Crystal record: CaRuPdIn (F-43m)

This crystal was built from MgRhPdIn (F-43m) by replacing Rh by Ru, then replacing Mg by Ca.

We optimised the atoms and lattice with plane-wave r2SCAN in our DFT code, keeping the symmetry. For comparison we relaxed it with the hybrid HSE06 (our DFT code), PBEsol (our DFT code) and the hybrid HISS+SOC (our DFT code).

Computing times, on virtual CPUs of a shared AMD EPYC server
Method | k-points | One run
r2SCAN (our DFT code) | 11×11×11 | 36 s on 1 CPU
PBEsol (our DFT code) | 11×11×11 | 24 s on 1 CPU
MS2 (VASP) | 11×11×11 | not given
TASK (VASP) | 11×11×11 | not given
HSE06 (our DFT code) | 9×9×9 | 47 s on 6 CPUs
HISS+SOC (our DFT code) | 9×9×9 | 1.8 min on 16 CPUs
One run is the wall time to compute the 4-atom cell from scratch, at fixed geometry with those k-points, plus any analysis of its bands, orbitals and charges, which differs between methods.

The Fermi velocity is from interpolated bands, which at times puts it 10 to 20% too low. HSE06 tends to make a metal's bands too wide and its moments too large, so a GGA is often nearer to measurement. HISS+SOC tends to make a metal's bands too wide and its moments too large, so a GGA is often nearer to measurement. HISS is a doubly range-separated hybrid on PBE, with exact exchange only at middle range. The density of states is a broadened average over interpolated bands, and can be 20% or more from the value at the Fermi level itself.

The crystal is cubic (F-43m). Its primitive cell in POSCAR format:
CaRuPdIn
1.0
-2.339 4.0513 0
-4.678 0 0
-2.339 1.3504 3.8196
Ca Ru Pd In
1 1 1 1
Direct
0 0 0
0.75 0.75 0.75
0.25 0.25 0.25
0.5 0.5 0.5

At 0 K, r2SCAN finds no imaginary vibration at the zone centre.

Property | r2SCAN | HSE06 | PBEsol | HISS+SOC
Formation energy (eV/atom) | −0.235 | −0.281 | −0.179 | n/a
Volume per atom (Å³) | 18.10 | 18.12 | 17.67 | 18.03
Bulk modulus (GPa) | n/a | 108 | 115 | n/a
Density of states at E_F (states/eV per atom) | 0.62 | 0.46 | 0.65 | 0.41
Shear modulus (GPa) | n/a | 51 | 48 | n/a
Debye temperature from elasticity (K) | n/a | 313 | 303 | n/a
Highest phonon at Γ (cm⁻¹) | 226 | 231 | 227 | 241
Mean Fermi velocity (10⁵ m/s) | 4.4 | 6.0 | 4.0 | 6.8

It has no band gap in r2SCAN, and the states at the Fermi level are mainly Ru d. It has none in HSE06 or HISS+SOC either.